Relaxed structures: CuBC4N4

In CuBC4N4, one C atom in 16 was replaced by Ni or Zn. All runs used one cell of 40 atoms, in which the atoms and the lattice relaxed.

Ni substituting for C in CuBC4N4 (P-43m), 1 in 16, spin-polarized, relaxed in HSE06:
40
Lattice="-5.3402 5.4982 -5.232 5.6354 5.5348 -5.4936 -5.3723 -5.5014 -5.1921" pbc="T T T"
C -3.284 3.773 -12.447
C -7.057 1.872 -12.244
N -3.972 4.331 -11.711
Cu -5.179 5.375 -10.558
Cu 0.371 5.683 -10.518
Cu -0.199 0.301 -10.44
N -4.02 1.185 -9.605
N 1.286 1.21 -9.621
N -0.908 4.444 -9.571
N -1.111 -1.085 -9.467
N -6.384 4.273 -9.456
N -6.28 -1.092 -9.384
N 1.346 6.542 -9.138
C -3.344 1.867 -8.979
C -1.553 3.753 -8.925
C -1.759 -1.762 -8.805
C -7.084 3.642 -8.801
C -7.002 -1.7 -8.723
B -2.383 2.724 -8.07
B -2.654 -2.681 -7.869
B -8.01 -2.571 -7.921
B -8.009 2.744 -7.877
C -1.427 1.736 -7.282
C 2.032 3.682 -7.227
C -3.533 -1.752 -6.926
C -7.078 1.851 -6.949
C -3.209 3.358 -6.871
N 4.31 6.6 -6.765
N -0.835 1.027 -6.604
N 1.333 4.307 -6.567
N -1.019 6.64 -6.475
N -6.39 1.233 -6.27
N -4.157 -1.074 -6.243
N -3.704 3.518 -5.845
Cu 0.192 5.457 -5.447
N 1.184 1.135 -4.179
Ni -3.913 2.46 -4.245
C 1.801 1.877 -3.559
C -3.613 -3.681 -3.527
C -1.904 1.804 -1.938

Ni substituting for C in CuBC4N4 (P-43m), 1 in 16, spin-polarized, relaxed in r2SCAN:
40
Lattice="-5.2045 5.364 -5.2025 5.6261 5.5159 -5.4772 -5.3508 -5.4075 -5.0879" pbc="T T T"
C -3.131 3.719 -12.284
C -6.948 1.814 -12.112
N -3.859 4.268 -11.571
Cu -5.092 5.298 -10.508
Cu -0.073 0.192 -10.364
Cu 0.43 5.682 -10.376
N -3.988 1.213 -9.5
N -6.259 4.202 -9.453
N -0.867 4.508 -9.473
N -1.044 -1.076 -9.384
N -9.49 1.001 -9.306
N -6.134 -1.08 -9.245
N 1.416 6.477 -9.031
C -3.33 1.937 -8.891
C -6.947 3.557 -8.789
C -1.539 3.831 -8.831
C -1.738 -1.708 -8.714
C -8.77 1.686 -8.721
C -6.84 -1.708 -8.574
B -2.376 2.801 -7.981
B -7.851 2.651 -7.857
B -7.82 -2.58 -7.756
B -2.657 -2.597 -7.778
C -1.414 1.796 -7.221
C 2.037 3.684 -7.215
C -6.915 1.796 -6.901
C -3.516 -1.667 -6.822
C -3.195 3.411 -6.761
N -0.839 1.057 -6.548
N 1.345 4.284 -6.515
N -0.949 6.485 -6.42
N -6.245 1.212 -6.168
N -4.129 -1.011 -6.101
N -3.657 3.476 -5.699
Cu 0.249 5.384 -5.388
N 1.119 1.144 -4.177
Ni -3.846 2.445 -4.128
C 1.755 1.884 -3.565
C -1.757 1.658 -1.931
N -1.181 0.874 -1.303

Ni substituting for C in CuBC4N4 (P-43m), 1 in 16, spin-polarized, relaxed in r2SCAN+rVV10:
40
Lattice="-5.0657 5.2499 -5.157 5.6494 5.5129 -5.4851 -5.3234 -5.3955 -5.0355" pbc="T T T"
C -2.948 3.6 -12.189
C -6.812 1.734 -12.026
N -3.672 4.15 -11.471
Cu 0.116 0.012 -10.399
Cu -4.927 5.174 -10.448
Cu 0.541 5.649 -10.272
N -3.905 1.185 -9.416
N -6.11 4.088 -9.425
N -0.781 4.516 -9.387
N -9.292 0.838 -9.258
N -6.007 -1.148 -9.139
N 1.521 6.462 -8.937
C -3.271 1.947 -8.828
C -1.484 3.854 -8.761
C -1.699 -1.697 -8.684
C -8.601 1.557 -8.681
C -6.709 -1.795 -8.483
B -2.331 2.828 -7.922
B -7.705 2.548 -7.83
B -7.68 -2.684 -7.678
B -2.639 -2.556 -7.749
C -1.369 1.818 -7.175
C 2.069 3.675 -7.229
C -6.767 1.724 -6.854
C -3.478 -1.634 -6.775
C -3.161 3.427 -6.704
N -0.792 1.055 -6.531
N 1.398 4.245 -6.486
N -0.871 6.389 -6.362
N -6.113 1.177 -6.081
N -4.065 -1.011 -6.005
N -3.639 3.471 -5.645
Cu 0.33 5.315 -5.321
N 4.362 4.275 -4.323
N 1.116 1.148 -4.17
Ni -3.791 2.425 -4.067
C -1.742 -1.798 -3.606
C 1.744 1.91 -3.577
C -1.648 1.507 -1.963
N -1.067 0.693 -1.379

Zn substituting for C in CuBC4N4 (P-43m), 1 in 16, spin-polarized, relaxed in HSE06:
{"group": "R3m", "cell": {"a": 15.294, "c": 9.866}, "sites": [["B", "3a", 0, 0, 0.559], ["B", "9b", 0.1681, 0.3362, 0.8209], ["C", "9b", 0.111, 0.5555, 0.5369], ["C", "9b", 0.1134, 0.0567, 0.5984], ["C", "9b", 0.1675, 0.3349, 0.66], ["C", "18c", 0.1128, 0.3922, 0.8805], ["Cu", "3a", 0, 0, 0.983], ["Cu", "9b", 0.0087, 0.5044, 0.0091], ["N", "3a", 0, 0, 0.1638], ["N", "9b", 0.0051, 0.5026, 0.2107], ["N", "9b", 0.0696, 0.1392, 0.9025], ["N", "9b", 0.1986, 0.0993, 0.621], ["N", "18c", 0.0243, 0.2571, 0.2636], ["Zn", "3a", 0, 0, 0.3511]]}

Zn substituting for C in CuBC4N4 (P-43m), 1 in 16, spin-polarized, relaxed in PBEsol:
{"group": "R3m", "cell": {"a": 15.112, "c": 9.713}, "sites": [["B", "3a", 0, 0, 0.0614], ["B", "9b", 0.168, 0.3361, 0.3208], ["C", "9b", 0.1105, 0.221, 0.3706], ["C", "9b", 0.1148, 0.0574, 0.0989], ["C", "9b", 0.1672, 0.3343, 0.1579], ["C", "18c", 0.1121, 0.3925, 0.3812], ["Cu", "3a", 0, 0, 0.4829], ["Cu", "9b", 0.0098, 0.5049, 0.5083], ["N", "3a", 0, 0, 0.6645], ["N", "9b", 0.0065, 0.5033, 0.7055], ["N", "9b", 0.0679, 0.1358, 0.4028], ["N", "9b", 0.2021, 0.1011, 0.121], ["N", "18c", 0.0271, 0.2587, 0.7657], ["Zn", "3a", 0, 0, 0.8519]]}

Zn substituting for C in CuBC4N4 (P-43m), 1 in 16, spin-polarized, relaxed in r2SCAN:
{"group": "R3m", "cell": {"a": 15.125, "c": 9.783}, "sites": [["B", "3a", 0, 0, 0.5618], ["B", "9b", 0.168, 0.3359, 0.8196], ["C", "9b", 0.1104, 0.2209, 0.87], ["C", "9b", 0.1147, 0.0573, 0.5999], ["C", "9b", 0.167, 0.3341, 0.6576], ["C", "18c", 0.1122, 0.3924, 0.8799], ["Cu", "3a", 0, 0, 0.9857], ["Cu", "9b", 0.0105, 0.5052, 0.0094], ["N", "3a", 0, 0, 0.1663], ["N", "9b", 0.0069, 0.5035, 0.2068], ["N", "9b", 0.0683, 0.1366, 0.9031], ["N", "9b", 0.2015, 0.1007, 0.6214], ["N", "18c", 0.026, 0.2579, 0.265], ["Zn", "3a", 0, 0, 0.3531]]}

Zn substituting for C in CuBC4N4 (P-43m), 1 in 16, spin-polarized, relaxed in r2SCAN+rVV10:
{"group": "R3m", "cell": {"a": 15.055, "c": 9.777}, "sites": [["B", "3a", 0, 0, 0.565], ["B", "9b", 0.1674, 0.3349, 0.8178], ["C", "9b", 0.0013, 0.5006, 0.3228], ["C", "9b", 0.11, 0.22, 0.8702], ["C", "9b", 0.1151, 0.0575, 0.6025], ["C", "18c", 0.1118, 0.392, 0.8778], ["Cu", "3a", 0, 0, 0.9897], ["Cu", "9b", 0.0119, 0.506, 0.009], ["N", "3a", 0, 0, 0.17], ["N", "9b", 0.0096, 0.5048, 0.2054], ["N", "9b", 0.0679, 0.1359, 0.9056], ["N", "9b", 0.2024, 0.1012, 0.6233], ["N", "18c", 0.0259, 0.2577, 0.2637], ["Zn", "3a", 0, 0, 0.3566]]}
